Crystal record: InAlB2Sb4 (Pmm2)

InAlB2Sb4 was modelled from InAlB2P4 (Pmm2; itself made from InP by substitution) by replacing P by Sb.

The geometry is from r2SCAN (our DFT code, 500 eV cutoff) under symmetry constraints. Values from PBEsol (our DFT code) and the machine-learned potential PET-OMat-S follow a separate relaxation.

Computing times, on virtual CPUs of a shared AMD EPYC server
Method | k-points | One run
r2SCAN (our DFT code) | 10×5×6 | 2.6 min on 1 CPU
PBEsol (our DFT code) | 10×5×6 | 86 s on 1 CPU
HLE17 (VASP) | 10×5×6 | not given
r2SCAN+SOC (our DFT code) | 10×5×6 | 2.6 min on 4 CPUs
HSE06 (VASP) | 10×6×6 | not given
PET-OMat-S | n/a | under 1 s on 1 CPU
One run is the wall time to compute the 8-atom cell from scratch, at fixed geometry with those k-points, plus any analysis of its bands, orbitals and charges, which differs between methods. HSE06 (VASP) takes its exact exchange from every second k-point along each axis.

The hardness isn't simulated, but is estimated as 0.151 times the shear modulus, by Teter's empirical rule. In tests on known covalent crystals, that was typically within 20% of the measured hardness, and at times 50% off. It leaves out the hardening of real samples by alloying, dopants and other defects. The density of states is a broadened average over interpolated bands, and can be 20% or more from the value at the Fermi level itself.

{"space_group": "Pmm2 (No. 25)", "abc_angstrom": [4.044, 8.105, 6.031], "angles": [90, 90, 90], "sites": [["B", "2h", 0.5, 0.245, 0.5], ["Al", "1a", 0, 0, 0.0003], ["Sb", "1c", 0.5, 0, 0.7208], ["Sb", "2g", 0, 0.2395, 0.2923], ["Sb", "1d", 0.5, 0.5, 0.6933], ["In", "1b", 0, 0.5, 0.001]]}

Property | r2SCAN | PBEsol | PET-OMat-S
Formation energy (eV/atom) | 0.267 | 0.353 | 0.332
Volume per atom (Å³) | 24.71 | 24.23 | 25.27
Bulk modulus (GPa) | n/a | 67 | 61
Vickers hardness estimate (GPa) | n/a | 5.3 | 4.6
Density of states at E_F (states/eV per atom) | 0.04 | 0.08 | n/a
Shear modulus (GPa) | n/a | 35 | 30
Debye temperature from elasticity (K) | n/a | 287 | 270
Highest phonon at Γ (cm⁻¹) | n/a | 504 | 486

It has no band gap in r2SCAN.

At 0 K, PBEsol finds no imaginary vibration at the zone centre. In r2SCAN it is unstable against its elements.